Relaxed structures: ZnO

One point defect at a time was put into ZnO: Zn vacancy; Zn interstitial. The perfect cell has 32 atoms. Its lattice was held, and the atoms relaxed.

A neutral Zn vacancy in ZnO (F-43m), 32-atom cell, spin-polarized, relaxed in PBE (VASP):
{"group": "I-43m", "cell": {"a": 9.258}, "sites": [["O", "8c", 0.138, 0.138, 0.138], ["O", "24g", 0.1242, 0.3754, 0.3754], ["Zn", "6b", 0, 0, 0.5], ["Zn", "24g", 0.0008, 0.248, 0.752]]}

A neutral Zn interstitial in ZnO (F-43m), 32-atom cell, relaxed in PBE (VASP):
{"group": "I-43m", "cell": {"a": 9.258}, "sites": [["O", "8c", 0.1268, 0.1268, 0.8732], ["O", "24g", 0.1208, 0.3723, 0.6277], ["Zn", "2a", 0, 0, 0], ["Zn", "8c", 0.2473, 0.2473, 0.2473], ["Zn", "12d", 0, 0.25, 0.5], ["Zn", "12e", 0, 0, 0.272]]}
